Relaxed structures from a DFT study of interstitial W in GeSe (Pnma)

They can include metastable forms and reference structures, such as a clean host or a free molecule. Learned potentials proposed many of the starting structures, and made any amorphous part.

A periodic cell (Ge24Se24W, charge +4), relaxed in r2SCAN+rVV10 with forces of up to 0.14 eV/Å left:
49
Lattice="0 -3.7969 -9.0978 0 -11.3908 0 -10.9665 0 -4.5489" pbc="T T T"
Ge -10.201 -10.507 -12.884
Ge -10.409 -14.262 -12.755
Se -9.407 -8.478 -11.474
Se -9.417 -4.763 -11.393
Se -9.578 -12.304 -11.201
Ge -6.9 -4.584 -11.062
Ge -6.815 -8.448 -10.949
Ge -7.162 -12.25 -10.781
Ge -1.391 -12.401 -9.658
Se -7.049 -6.516 -9.358
Se -7.052 -10.374 -9.222
Se -7.056 -2.772 -9.233
Se -3.741 -8.645 -9.106
Se -3.804 -12.436 -9.04
Se -3.742 -4.842 -9.032
Ge -9.475 -6.65 -8.584
Ge -9.483 -10.405 -8.466
Ge -9.534 -2.805 -8.505
Ge -4.081 -10.519 -7.401
Ge -3.992 -6.774 -7.378
Ge -4.107 -2.954 -7.39
Se -9.073 -8.482 -6.852
Se -9.185 -4.765 -6.901
Se -9.111 -12.292 -6.819
Se -1.49 -6.611 -6.808
Se -1.569 -10.468 -6.722
Se -1.626 -2.883 -6.61
Ge -6.669 -7.759 -6.353
Ge -6.727 -4.765 -6.313
Ge -6.646 -12.386 -6.147
Ge -0.508 -8.431 -5.338
Ge -1.258 -4.837 -4.968
Ge -1.283 -12.295 -4.931
Se -3.606 -8.656 -4.582
Se -3.808 -12.451 -4.531
Se -3.795 -4.82 -4.503
Se -7.176 -2.876 -4.547
Se -7.25 -10.478 -4.401
Se -7.286 -6.545 -4.254
Ge -9.727 -2.753 -4.109
W -5.907 -8.622 -3.932
Ge -4.203 -10.696 -2.794
Ge -4.126 -6.636 -2.834
Ge -4.096 -2.936 -2.804
Se -1.731 -10.476 -2.252
Se -1.707 -6.759 -2.263
Se -1.591 -2.907 -2.236
Ge -1.302 -4.823 -0.608
Ge -1.305 -0.984 -0.584

A periodic cell (Ge24Se24W, charge +4, net moment 2 μB), relaxed in r2SCAN+rVV10 with forces of up to 0.19 eV/Å left:
49
Lattice="0 -3.7969 -9.0978 0 -11.3908 0 -10.9665 0 -4.5489" pbc="T T T"
Ge -10.202 -10.531 -12.918
Ge -10.241 -14.289 -12.764
Se -9.366 -8.514 -11.511
Se -9.371 -4.808 -11.345
Se -9.523 -12.315 -11.212
Ge -6.847 -4.585 -11.041
Ge -6.784 -8.459 -10.897
Ge -7.108 -12.265 -10.745
Ge -1.447 -12.399 -9.653
Ge -1.37 -4.804 -9.614
Se -7.034 -6.571 -9.269
Se -7.082 -10.372 -9.197
Se -7.087 -2.773 -9.211
Se -3.746 -8.641 -9.061
Se -3.84 -12.422 -9.01
Se -3.82 -4.849 -9.014
Ge -9.443 -6.632 -8.554
Ge -9.529 -10.413 -8.487
Ge -9.577 -2.824 -8.505
Ge -4.065 -10.511 -7.363
Ge -4.11 -2.954 -7.363
Ge -4.039 -6.792 -7.349
Se -9.183 -4.742 -6.876
Se -9.224 -12.283 -6.832
Se -9.105 -8.52 -6.832
Se -1.517 -6.6 -6.832
Se -1.53 -10.471 -6.734
Se -1.609 -2.868 -6.652
Ge -6.675 -8.165 -6.382
Ge -6.762 -12.225 -6.158
Ge -6.695 -4.619 -6.22
Ge -0.476 -8.42 -5.354
Ge -1.272 -12.317 -4.953
Ge -1.238 -4.816 -5.021
Se -3.555 -8.677 -4.657
Se -3.815 -12.427 -4.524
Se -7.28 -6.569 -4.479
Se -3.777 -4.786 -4.529
Se -7.175 -2.784 -4.548
Se -7.303 -10.472 -4.326
Ge -9.706 -2.757 -4.099
W -5.854 -8.542 -3.877
Ge -4.086 -6.675 -2.984
Ge -4.151 -10.575 -2.918
Ge -4.114 -2.925 -2.792
Se -1.737 -6.732 -2.255
Se -1.755 -10.505 -2.224
Se -1.614 -2.891 -2.222
Ge -1.317 -4.8 -0.597

A periodic cell (Ge24Se24W, charge +2), relaxed in r2SCAN+rVV10 with forces of up to 0.16 eV/Å left:
49
Lattice="0 -3.7969 -9.0978 0 -11.3908 0 -10.9665 0 -4.5489" pbc="T T T"
Ge -10.081 -10.51 -12.948
Ge -10.137 -14.29 -12.844
Se -9.367 -8.516 -11.47
Se -9.352 -4.8 -11.381
Se -9.519 -12.315 -11.237
Ge -6.825 -4.506 -11.177
Ge -7.101 -12.233 -10.788
Ge -6.768 -8.469 -10.839
Ge -1.414 -8.616 -9.654
Ge -1.503 -12.403 -9.643
Ge -1.415 -4.797 -9.587
Se -7.073 -6.545 -9.328
Se -7.077 -2.781 -9.258
Se -7.092 -10.393 -9.159
Se -3.893 -12.454 -8.989
Se -3.815 -8.627 -8.954
Se -3.823 -4.904 -8.901
Ge -9.562 -2.846 -8.564
Ge -9.435 -6.725 -8.536
Ge -9.525 -10.393 -8.45
Ge -4.08 -10.565 -7.308
Ge -4.113 -2.982 -7.304
Ge -3.929 -6.837 -7.155
Se -9.249 -12.322 -6.86
Se -9.239 -4.777 -6.922
Se -1.534 -10.469 -6.762
Se -9.028 -8.537 -6.796
Se -1.386 -6.59 -6.824
Se -1.558 -2.854 -6.702
Ge -6.598 -7.79 -6.266
Ge -6.777 -4.759 -6.292
Ge -6.799 -12.232 -6.165
Ge -0.454 -8.414 -5.313
Ge -1.232 -12.3 -5.009
Ge -1.178 -4.771 -5.04
Se -3.556 -8.707 -4.723
Se -3.777 -12.442 -4.565
Se -3.737 -4.769 -4.601
Se -7.164 -2.817 -4.58
Se -7.268 -10.522 -4.294
Se -7.336 -6.454 -4.302
Ge -9.671 -2.77 -4.109
W -5.898 -8.489 -3.893
Ge -4.149 -6.723 -3.146
Ge -4.198 -10.588 -2.948
Ge -4.141 -2.927 -2.849
Se -1.807 -10.524 -2.208
Se -1.85 -6.723 -2.231
Se -1.667 -2.899 -2.184

A periodic cell (Ge24Se24W, charge +2, net moment 2 μB), relaxed in r2SCAN+rVV10 with forces of up to 0.15 eV/Å left:
49
Lattice="0 -3.7969 -9.0978 0 -11.3908 0 -10.9665 0 -4.5489" pbc="T T T"
Ge -9.847 -14.259 -13.043
Ge -9.941 -10.527 -13.015
Se -9.382 -8.527 -11.47
Se -9.411 -4.772 -11.427
Se -9.555 -12.364 -11.298
Ge -6.913 -4.605 -11.096
Ge -7.161 -12.258 -10.752
Ge -6.79 -8.452 -10.828
Ge -1.456 -12.414 -9.574
Ge -1.392 -8.572 -9.606
Ge -1.404 -4.781 -9.593
Se -7.138 -6.542 -9.278
Se -7.135 -10.401 -9.158
Se -7.136 -2.793 -9.223
Se -3.877 -12.432 -8.977
Se -3.823 -8.615 -8.994
Se -3.836 -4.832 -9.003
Ge -9.515 -6.718 -8.506
Ge -9.603 -2.848 -8.504
Ge -9.555 -10.377 -8.404
Ge -4.081 -10.525 -7.311
Ge -3.979 -6.748 -7.275
Ge -4.168 -2.964 -7.323
Se -1.449 -6.591 -6.854
Se -9.244 -4.779 -6.877
Se -9.254 -12.314 -6.814
Se -1.548 -10.537 -6.824
Se -9.026 -8.523 -6.776
Se -1.681 -2.882 -6.684
Ge -6.556 -7.785 -6.253
Ge -6.762 -4.794 -6.324
Ge -6.777 -12.273 -6.142
Ge -0.539 -8.491 -5.386
Ge -1.239 -4.777 -5.051
Ge -1.289 -12.355 -5.042
Se -3.482 -8.608 -4.8
Se -7.156 -2.861 -4.575
Se -3.824 -12.414 -4.52
Se -3.77 -4.801 -4.504
Se -7.283 -10.501 -4.333
Se -7.289 -6.484 -4.239
Ge -9.672 -2.79 -4.113
W -5.837 -8.534 -3.814
Ge -4.084 -10.437 -3.053
Ge -3.993 -6.8 -3.075
Ge -4.141 -2.925 -2.775
Se -1.769 -10.479 -2.226
Se -1.73 -6.722 -2.166
Se -1.661 -2.893 -2.18

A periodic cell (Ge24Se24W, net moment 2 μB), relaxed in r2SCAN+rVV10 with forces of up to 0.18 eV/Å left:
49
Lattice="0 -3.7969 -9.0978 0 -11.3908 0 -10.9665 0 -4.5489" pbc="T T T"
Ge -9.754 -6.594 -13.129
Ge -10.481 -10.364 -13.014
Ge -10.465 -14.21 -12.9
Se -9.368 -8.501 -11.53
Se -9.432 -4.7 -11.463
Ge -6.692 -12.284 -10.962
Ge -6.86 -8.448 -10.949
Ge -6.889 -4.705 -10.94
Se -9.567 -12.245 -10.685
Se -6.933 -10.356 -9.248
Se -7.117 -6.591 -9.204
Se -7.013 -2.817 -9.236
Se -3.506 -8.613 -9.074
Se -3.641 -4.798 -9.065
Se -3.735 -12.387 -9.016
Ge -9.383 -10.345 -8.688
Ge -9.485 -2.908 -8.692
Ge -9.544 -6.726 -8.352
Ge -3.919 -10.45 -7.382
Ge -3.965 -6.739 -7.421
Ge -4.013 -2.955 -7.374
Se -9.282 -12.297 -7.04
Se -9.257 -4.761 -6.807
Se -1.547 -6.675 -6.688
Se -1.484 -10.546 -6.646
Se -1.563 -2.854 -6.585
Se -9.057 -8.519 -6.522
Ge -6.876 -12.275 -6.297
Ge -6.448 -8.488 -6.188
Ge -6.808 -4.689 -6.23
Ge -1.183 -8.562 -5.002
Ge -1.308 -4.834 -4.904
Ge -1.441 -12.414 -4.703
Se -3.965 -12.401 -4.64
Se -3.744 -8.634 -4.616
Se -3.847 -4.801 -4.613
Se -7.251 -2.759 -4.617
Se -7.013 -10.343 -4.509
Se -6.892 -6.637 -4.489
W -8.648 -8.439 -3.782
Ge -4.236 -6.75 -2.977
Ge -4.32 -10.489 -2.948
Ge -4.21 -2.911 -2.912
Se -1.687 -2.814 -2.497
Se -1.738 -10.45 -2.311
Se -1.661 -6.686 -2.349
Ge -1.36 -8.547 -0.674
Ge -1.053 -4.772 -0.732
Ge -1.194 -0.941 -0.704

A periodic cell (Ge24Se24W, charge -2), relaxed in r2SCAN+rVV10 with forces of up to 0.22 eV/Å left:
49
Lattice="0 -3.7969 -9.0978 0 -11.3908 0 -10.9665 0 -4.5489" pbc="T T T"
Ge -10.074 -14.03 -12.932
Ge -9.785 -6.683 -12.932
Se -9.342 -8.503 -11.331
Se -9.453 -4.659 -11.333
Se -9.638 -12.249 -11.041
Ge -6.414 -12.342 -10.905
Ge -6.892 -8.391 -10.869
Ge -6.939 -4.736 -10.934
Se -6.966 -10.441 -9.278
Se -6.988 -2.807 -9.222
Se -7.1 -6.529 -9.11
Se -3.68 -8.553 -8.983
Se -3.703 -4.726 -9.031
Se -3.598 -12.347 -8.856
Ge -9.437 -10.573 -8.909
Ge -9.499 -2.723 -8.918
Ge -9.609 -6.601 -8.71
Ge -4.108 -6.638 -7.361
Ge -4.066 -10.406 -7.26
Ge -4.08 -2.92 -7.255
Se -9.296 -12.308 -7.038
Se -9.441 -4.684 -7.019
Se -9.127 -8.378 -6.935
Se -1.637 -10.399 -6.661
Se -1.634 -6.628 -6.646
Se -1.639 -2.926 -6.645
Ge -6.893 -12.473 -6.373
Ge -7.045 -4.805 -6.36
Ge -6.633 -8.116 -6.049
Ge -1.336 -12.363 -5.009
Ge -1.311 -8.514 -4.968
Ge -1.371 -4.787 -4.882
Ge -9.856 -7.273 -4.742
Se -7.349 -2.871 -4.673
Se -3.775 -12.425 -4.515
Se -3.871 -8.537 -4.535
Se -3.889 -4.767 -4.515
Se -6.796 -10.819 -4.366
Se -7.104 -6.386 -4.264
W -7.896 -8.797 -3.804
Ge -4.414 -10.416 -2.913
Ge -4.257 -6.693 -2.827
Ge -4.155 -2.882 -2.807
Se -1.723 -6.649 -2.26
Se -1.711 -10.41 -2.229
Se -1.663 -2.853 -2.221
Ge -1.247 -8.564 -0.641
Ge -1.166 -4.76 -0.577
Ge -1.235 -0.886 -0.562

A periodic cell (Ge24Se24W, charge -4), relaxed in r2SCAN+rVV10 with forces of up to 0.12 eV/Å left:
49
Lattice="0 -3.7969 -9.0978 0 -11.3908 0 -10.9665 0 -4.5489" pbc="T T T"
Ge -9.941 -14.25 -12.905
Ge -9.742 -10.431 -12.935
Se -9.418 -8.43 -11.429
Se -9.478 -4.768 -11.318
Se -9.539 -12.289 -11.207
Ge -6.937 -4.599 -11.073
Ge -6.078 -8.672 -10.942
Ge -7.122 -12.354 -10.759
Ge -1.49 -8.588 -9.67
Ge -1.526 -12.35 -9.62
Se -7.015 -10.433 -9.255
Se -7.234 -2.825 -9.152
Se -3.988 -12.615 -9.146
Se -7.175 -6.439 -9.141
Se -3.752 -4.826 -9.11
Se -3.937 -8.442 -9.015
Ge -9.478 -10.316 -8.497
Ge -9.533 -6.639 -8.445
Ge -9.719 -2.94 -8.419
Ge -4.195 -3.091 -7.361
Ge -4.729 -10.129 -7.167
Ge -3.938 -6.732 -7.151
Se -1.526 -10.588 -7.008
Se -9.333 -12.24 -6.89
Se -1.411 -6.602 -6.926
Se -8.955 -8.53 -6.771
Ge -6.43 -5.697 -6.76
Se -9.299 -4.745 -6.76
Se -1.662 -2.883 -6.768
Ge -6.369 -8.287 -6.325
Ge -6.866 -12.201 -6.035
Ge -0.646 -8.641 -5.549
Se -3.737 -8.698 -5.286
Ge -1.465 -12.276 -5.116
Ge -1.244 -4.778 -5.102
Se -3.899 -12.356 -4.565
Se -3.737 -4.881 -4.599
Se -7.137 -2.76 -4.519
Se -7.38 -10.487 -4.2
Ge -9.594 -2.798 -4.111
Se -7.121 -6.399 -4.047
W -5.775 -8.59 -3.779
Ge -4.077 -2.876 -3.021
Ge -4.486 -6.654 -2.812
Se -1.781 -10.348 -2.431
Ge -4.288 -10.009 -2.28
Se -1.629 -2.881 -2.269
Se -1.975 -6.697 -2.199
Ge -1.368 -0.819 -0.717

A periodic cell (Ge24Se24W, charge -4, net moment 2 μB), relaxed in r2SCAN+rVV10 with forces of up to 0.13 eV/Å left:
49
Lattice="0 -3.7969 -9.0978 0 -11.3908 0 -10.9665 0 -4.5489" pbc="T T T"
Ge -9.893 -14.23 -12.973
Ge -9.712 -10.42 -12.932
Se -9.464 -8.426 -11.406
Se -9.474 -4.753 -11.376
Se -9.543 -12.316 -11.226
Ge -6.898 -4.641 -11.143
Ge -5.963 -8.723 -10.897
Ge -7.138 -12.356 -10.746
Ge -1.558 -12.392 -9.615
Ge -1.462 -8.578 -9.646
Se -3.998 -12.577 -9.154
Se -7.013 -10.451 -9.227
Se -7.178 -6.466 -9.167
Se -7.21 -2.868 -9.199
Se -3.765 -4.836 -9.128
Se -3.917 -8.437 -8.984
Ge -9.49 -10.346 -8.513
Ge -9.539 -6.667 -8.466
Ge -9.678 -2.949 -8.433
Ge -4.188 -3.068 -7.41
Ge -4.838 -10.066 -7.15
Ge -3.952 -6.716 -7.11
Se -1.536 -10.587 -6.999
Se -9.3 -12.258 -6.897
Se -1.449 -6.582 -6.899
Se -8.997 -8.543 -6.774
Ge -6.497 -5.633 -6.832
Se -9.26 -4.772 -6.777
Se -1.673 -2.885 -6.754
Ge -6.463 -8.19 -6.323
Ge -6.807 -12.266 -6.028
Ge -0.688 -8.652 -5.536
Se -3.746 -8.706 -5.291
Ge -1.484 -12.251 -5.116
Ge -1.241 -4.757 -5.084
Se -3.739 -4.854 -4.575
Se -3.925 -12.333 -4.526
Se -7.147 -2.793 -4.504
Se -7.305 -10.501 -4.213
Ge -9.619 -2.812 -4.111
Se -7.13 -6.326 -3.976
W -5.76 -8.491 -3.793
Ge -4.075 -2.856 -2.974
Ge -4.35 -6.657 -2.797
Se -1.811 -10.349 -2.437
Ge -4.373 -10.161 -2.278
Se -1.621 -2.881 -2.253
Se -1.912 -6.697 -2.193
Ge -1.377 -0.806 -0.718

A periodic cell (Ge24Se24W, charge -3, net moment 1 μB), relaxed in r2SCAN+rVV10 with forces of up to 0.14 eV/Å left:
49
Lattice="0 -3.7969 -9.0978 0 -11.3908 0 -10.9665 0 -4.5489" pbc="T T T"
Ge -10.027 -14.24 -12.867
Ge -9.721 -10.445 -12.927
Se -9.437 -8.439 -11.428
Se -9.502 -4.774 -11.325
Se -9.562 -12.28 -11.162
Ge -6.956 -4.609 -11.11
Ge -5.979 -8.671 -10.89
Ge -7.155 -12.365 -10.732
Ge -1.452 -8.59 -9.681
Ge -1.486 -12.342 -9.633
Se -6.977 -10.449 -9.234
Se -7.15 -6.442 -9.17
Se -3.744 -4.82 -9.153
Se -7.198 -2.851 -9.16
Se -3.95 -12.572 -9.132
Se -3.917 -8.472 -9.025
Ge -9.447 -10.323 -8.523
Ge -9.523 -6.651 -8.477
Ge -9.658 -2.946 -8.423
Ge -4.177 -3.091 -7.392
Ge -4.824 -10.106 -7.176
Ge -3.963 -6.748 -7.178
Se -1.563 -10.604 -6.983
Se -9.319 -12.239 -6.903
Se -1.463 -6.614 -6.928
Se -8.968 -8.526 -6.786
Ge -6.486 -5.623 -6.809
Se -9.213 -4.784 -6.767
Se -1.667 -2.91 -6.734
Ge -6.434 -8.215 -6.342
Ge -6.859 -12.21 -6.013
Ge -0.665 -8.662 -5.553
Se -3.745 -8.707 -5.28
Ge -1.502 -12.275 -5.086
Ge -1.269 -4.82 -5.076
Se -3.774 -4.869 -4.613
Se -3.937 -12.362 -4.534
Se -7.149 -2.764 -4.512
Se -7.423 -10.461 -4.198
Ge -9.614 -2.814 -4.113
Se -7.13 -6.405 -3.991
W -5.771 -8.587 -3.783
Ge -4.067 -2.879 -2.993
Ge -4.406 -6.636 -2.84
Se -1.79 -10.345 -2.447
Ge -4.244 -9.92 -2.255
Se -1.606 -2.897 -2.276
Se -1.924 -6.701 -2.222
Ge -1.359 -0.829 -0.726

A periodic cell (Ge24Se24W, charge -3, net moment 3 μB), relaxed in r2SCAN+rVV10 with forces of up to 0.17 eV/Å left:
49
Lattice="0 -3.7969 -9.0978 0 -11.3908 0 -10.9665 0 -4.5489" pbc="T T T"
Ge -9.914 -14.201 -12.94
Ge -9.731 -10.415 -12.896
Se -9.469 -8.418 -11.377
Se -9.481 -4.745 -11.367
Se -9.558 -12.309 -11.191
Ge -6.929 -4.652 -11.17
Ge -7.146 -12.312 -10.755
Ge -5.872 -8.662 -10.81
Ge -1.409 -8.592 -9.67
Ge -1.515 -12.407 -9.636
Se -3.958 -12.583 -9.172
Se -7.023 -10.431 -9.208
Se -7.148 -6.48 -9.203
Se -7.16 -2.855 -9.227
Se -3.764 -4.813 -9.146
Se -3.886 -8.494 -8.984
Ge -9.5 -10.355 -8.491
Ge -9.532 -6.679 -8.51
Ge -9.617 -2.928 -8.466
Ge -4.187 -3.037 -7.415
Ge -3.965 -6.681 -7.217
Ge -4.888 -10.06 -7.115
Se -1.562 -10.595 -6.963
Se -9.288 -12.265 -6.875
Se -1.484 -6.621 -6.901
Se -9.015 -8.529 -6.791
Ge -6.544 -5.614 -6.842
Se -9.227 -4.787 -6.822
Se -1.679 -2.899 -6.751
Ge -6.495 -8.169 -6.366
Ge -6.808 -12.257 -6.005
Ge -0.693 -8.674 -5.511
Se -3.791 -8.709 -5.252
Ge -1.491 -12.276 -5.101
Ge -1.275 -4.798 -5.099
Se -3.764 -4.872 -4.585
Se -3.952 -12.365 -4.505
Se -7.152 -2.776 -4.464
Se -7.312 -10.464 -4.209
Ge -9.63 -2.8 -4.092
Se -7.168 -6.323 -3.98
W -5.801 -8.436 -3.837
Ge -4.057 -2.895 -2.969
Ge -4.308 -6.622 -2.761
Se -1.817 -10.383 -2.425
Ge -4.362 -10.166 -2.304
Se -1.59 -2.922 -2.266
Se -1.884 -6.712 -2.212
Ge -1.355 -0.847 -0.708

A periodic cell (Ge24Se24W, charge -1, net moment 3 μB), relaxed in r2SCAN+rVV10 with forces of up to 0.17 eV/Å left:
49
Lattice="0 -3.7969 -9.0978 0 -11.3908 0 -10.9665 0 -4.5489" pbc="T T T"
Ge -9.73 -6.615 -13.125
Ge -10.492 -10.403 -13.017
Ge -10.463 -14.163 -12.916
Se -9.378 -8.514 -11.511
Se -9.437 -4.694 -11.471
Ge -6.655 -12.317 -11.021
Ge -6.875 -8.462 -10.942
Ge -6.907 -4.722 -10.944
Se -9.675 -12.235 -10.591
Se -6.918 -10.396 -9.276
Se -6.981 -2.815 -9.267
Se -7.129 -6.601 -9.193
Se -3.499 -8.593 -9.092
Se -3.591 -4.789 -9.057
Se -3.713 -12.386 -9.033
Ge -9.457 -2.844 -8.771
Ge -9.359 -10.399 -8.721
Ge -9.54 -6.764 -8.287
Ge -3.941 -10.429 -7.421
Ge -3.962 -6.727 -7.428
Ge -3.986 -2.946 -7.364
Se -9.268 -12.305 -7.02
Se -9.268 -4.782 -6.779
Se -1.523 -10.521 -6.661
Se -1.552 -6.674 -6.673
Se -1.551 -2.851 -6.583
Se -9.031 -8.553 -6.484
Ge -6.867 -12.278 -6.272
Ge -6.438 -8.495 -6.154
Ge -6.834 -4.699 -6.222
Ge -1.199 -8.551 -4.989
Ge -1.335 -4.826 -4.861
Se -3.988 -12.391 -4.659
Ge -1.441 -12.399 -4.743
Se -3.773 -8.63 -4.604
Se -3.878 -4.788 -4.648
Se -7.231 -2.768 -4.594
Se -7.01 -10.358 -4.473
Se -6.889 -6.624 -4.455
W -8.643 -8.437 -3.713
Ge -4.307 -6.741 -2.979
Ge -4.365 -10.48 -2.945
Ge -4.192 -2.895 -2.935
Se -1.676 -2.813 -2.544
Se -1.678 -6.679 -2.362
Se -1.734 -10.436 -2.321
Ge -1.338 -8.542 -0.706
Ge -1.016 -4.776 -0.748
Ge -1.124 -0.918 -0.729

A periodic cell (Ge24Se24W, charge +1, net moment 1 μB), relaxed in r2SCAN+rVV10 with forces of up to 0.12 eV/Å left:
49
Lattice="0 -3.7969 -9.0978 0 -11.3908 0 -10.9665 0 -4.5489" pbc="T T T"
Ge -9.902 -10.524 -13.059
Ge -9.85 -14.28 -13.033
Se -9.364 -8.556 -11.483
Se -9.394 -4.81 -11.427
Se -9.541 -12.346 -11.32
Ge -6.88 -4.591 -11.135
Ge -6.803 -8.479 -10.795
Ge -7.155 -12.281 -10.741
Ge -1.501 -12.372 -9.559
Ge -1.44 -8.559 -9.607
Ge -1.46 -4.732 -9.582
Se -7.138 -6.565 -9.268
Se -7.153 -2.828 -9.217
Se -7.146 -10.429 -9.133
Se -3.926 -12.417 -8.967
Se -3.855 -8.588 -8.952
Se -3.862 -4.809 -8.975
Ge -9.494 -6.769 -8.489
Ge -9.612 -2.878 -8.506
Ge -9.565 -10.39 -8.395
Ge -4.077 -10.518 -7.278
Ge -4.171 -2.95 -7.294
Ge -3.956 -6.768 -7.173
Se -1.528 -10.543 -6.863
Se -1.404 -6.569 -6.881
Se -9.217 -4.803 -6.886
Se -9.272 -12.339 -6.813
Se -8.988 -8.569 -6.741
Se -1.654 -2.861 -6.694
Ge -6.736 -4.838 -6.298
Ge -6.481 -7.862 -6.185
Ge -6.8 -12.24 -6.128
Ge -0.563 -8.502 -5.416
Ge -1.216 -4.752 -5.06
Ge -1.28 -12.329 -5.047
Se -3.435 -8.557 -4.94
Se -7.128 -2.856 -4.581
Se -3.811 -12.387 -4.532
Se -3.76 -4.774 -4.53
Se -7.275 -10.538 -4.258
Se -7.286 -6.491 -4.264
Ge -9.625 -2.832 -4.127
W -5.813 -8.543 -3.764
Ge -4.054 -6.823 -3.167
Ge -4.066 -10.354 -3.121
Ge -4.173 -2.895 -2.802
Se -1.816 -10.423 -2.239
Se -1.813 -6.708 -2.171
Se -1.714 -2.853 -2.163

A periodic cell (Ge24Se24W, charge +1, net moment 3 μB), relaxed in r2SCAN+rVV10 with forces of up to 0.12 eV/Å left:
49
Lattice="0 -3.7969 -9.0978 0 -11.3908 0 -10.9665 0 -4.5489" pbc="T T T"
Ge -9.828 -14.27 -13.086
Ge -9.878 -10.536 -13.074
Se -9.382 -8.55 -11.5
Se -9.429 -4.794 -11.474
Se -9.524 -12.359 -11.348
Ge -6.899 -4.616 -11.112
Ge -7.13 -12.291 -10.775
Ge -6.817 -8.475 -10.848
Ge -1.487 -12.41 -9.585
Ge -1.422 -8.524 -9.586
Ge -1.44 -4.656 -9.635
Se -7.135 -6.569 -9.285
Se -7.146 -10.432 -9.182
Se -7.156 -2.829 -9.242
Se -3.911 -12.384 -8.969
Se -3.843 -4.8 -8.974
Se -3.836 -8.568 -8.94
Ge -9.498 -6.755 -8.509
Ge -9.619 -2.862 -8.492
Ge -9.569 -10.42 -8.413
Ge -4.067 -10.486 -7.268
Ge -4.175 -2.939 -7.314
Ge -3.941 -6.743 -7.14
Se -1.398 -6.572 -6.869
Se -9.193 -4.802 -6.892
Se -9.204 -12.341 -6.81
Se -1.55 -10.525 -6.821
Se -8.989 -8.57 -6.779
Se -1.684 -2.841 -6.678
Ge -6.505 -7.875 -6.276
Ge -6.713 -4.81 -6.299
Ge -6.701 -12.288 -6.124
Ge -0.562 -8.5 -5.403
Ge -1.184 -4.744 -5.076
Ge -1.366 -12.311 -5.006
Se -3.464 -8.481 -4.867
Se -7.138 -2.873 -4.567
Se -3.878 -12.394 -4.509
Se -3.728 -4.772 -4.524
Se -7.248 -10.534 -4.318
Se -7.257 -6.519 -4.291
Ge -9.662 -2.824 -4.161
W -5.74 -8.59 -3.84
Ge -3.992 -6.768 -3.092
Ge -4.136 -2.902 -2.825
Ge -4.389 -10.658 -2.708
Se -1.908 -10.392 -2.26
Se -1.684 -2.839 -2.165
Se -1.749 -6.685 -2.145

A periodic cell (Ge24Se24W, charge +3, net moment 1 μB), relaxed in r2SCAN+rVV10 with forces of up to 0.19 eV/Å left:
49
Lattice="0 -3.7969 -9.0978 0 -11.3908 0 -10.9665 0 -4.5489" pbc="T T T"
Ge -10.189 -10.524 -12.889
Ge -10.3 -14.294 -12.772
Se -9.389 -8.505 -11.474
Se -9.395 -4.796 -11.368
Se -9.562 -12.323 -11.194
Ge -6.869 -4.545 -11.136
Ge -6.786 -8.451 -10.896
Ge -7.14 -12.24 -10.797
Ge -1.428 -12.413 -9.666
Ge -1.338 -4.806 -9.637
Se -7.039 -6.529 -9.334
Se -7.062 -2.767 -9.258
Se -7.071 -10.381 -9.2
Se -3.825 -12.449 -9.023
Se -3.757 -8.642 -9.044
Se -3.767 -4.875 -8.983
Ge -9.435 -6.685 -8.565
Ge -9.506 -10.393 -8.464
Ge -9.538 -2.822 -8.541
Ge -4.073 -10.539 -7.368
Ge -4.108 -2.974 -7.362
Ge -3.964 -6.802 -7.288
Se -9.212 -4.769 -6.916
Se -9.195 -12.301 -6.847
Se -9.077 -8.51 -6.818
Se -1.442 -6.599 -6.808
Se -1.554 -10.463 -6.727
Se -1.597 -2.873 -6.652
Ge -6.674 -7.8 -6.333
Ge -6.753 -4.755 -6.276
Ge -6.742 -12.258 -6.15
Ge -0.463 -8.401 -5.306
Ge -1.261 -12.301 -4.962
Ge -1.221 -4.811 -4.998
Se -3.796 -12.447 -4.552
Se -3.593 -8.694 -4.623
Se -7.176 -2.827 -4.57
Se -3.766 -4.799 -4.548
Se -7.277 -10.498 -4.322
Se -7.322 -6.49 -4.298
Ge -9.7 -2.761 -4.104
W -5.906 -8.529 -3.93
Ge -4.127 -6.669 -2.961
Ge -4.199 -10.644 -2.861
Ge -4.11 -2.934 -2.826
Se -1.752 -6.745 -2.265
Se -1.751 -10.519 -2.228
Se -1.609 -2.909 -2.225
Ge -1.335 -4.825 -0.597

A periodic cell (Ge24Se24W, charge +3, net moment 3 μB), relaxed in r2SCAN+rVV10 with forces of up to 0.11 eV/Å left:
49
Lattice="0 -3.7969 -9.0978 0 -11.3908 0 -10.9665 0 -4.5489" pbc="T T T"
Ge -9.881 -10.534 -13.115
Ge -9.826 -14.265 -13.032
Se -9.363 -8.546 -11.552
Se -9.407 -4.803 -11.429
Se -9.535 -12.335 -11.344
Ge -6.913 -4.652 -10.988
Ge -6.833 -8.497 -10.846
Ge -7.172 -12.303 -10.684
Ge -1.375 -8.548 -9.612
Ge -1.48 -12.37 -9.529
Ge -1.438 -4.767 -9.528
Se -7.176 -10.414 -9.152
Se -7.126 -6.604 -9.232
Se -7.195 -2.817 -9.168
Se -3.914 -12.387 -8.974
Se -3.821 -8.61 -9.043
Se -3.903 -4.787 -9.027
Ge -9.513 -6.678 -8.491
Ge -9.602 -10.406 -8.419
Ge -9.662 -2.857 -8.436
Ge -4.092 -6.747 -7.351
Ge -4.082 -10.467 -7.31
Ge -4.2 -2.918 -7.327
Se -1.557 -6.584 -6.898
Se -9.227 -12.302 -6.789
Se -1.554 -10.529 -6.838
Se -9.054 -8.547 -6.788
Se -9.159 -4.763 -6.838
Se -1.723 -2.857 -6.681
Ge -6.529 -8.289 -6.304
Ge -6.73 -12.25 -6.157
Ge -6.643 -4.637 -6.209
Ge -0.57 -8.513 -5.474
Ge -1.247 -4.775 -5.09
Ge -1.308 -12.335 -5.03
Se -3.463 -8.568 -4.827
Se -3.83 -12.377 -4.479
Se -7.234 -6.583 -4.481
Se -3.773 -4.777 -4.49
Se -7.122 -2.803 -4.534
Se -7.258 -10.477 -4.346
Ge -9.65 -2.805 -4.158
W -5.768 -8.55 -3.716
Ge -4.001 -10.389 -3.055
Ge -3.981 -6.748 -3.047
Ge -4.13 -2.899 -2.745
Se -1.751 -10.447 -2.177
Se -1.721 -6.71 -2.163
Se -1.663 -2.85 -2.156
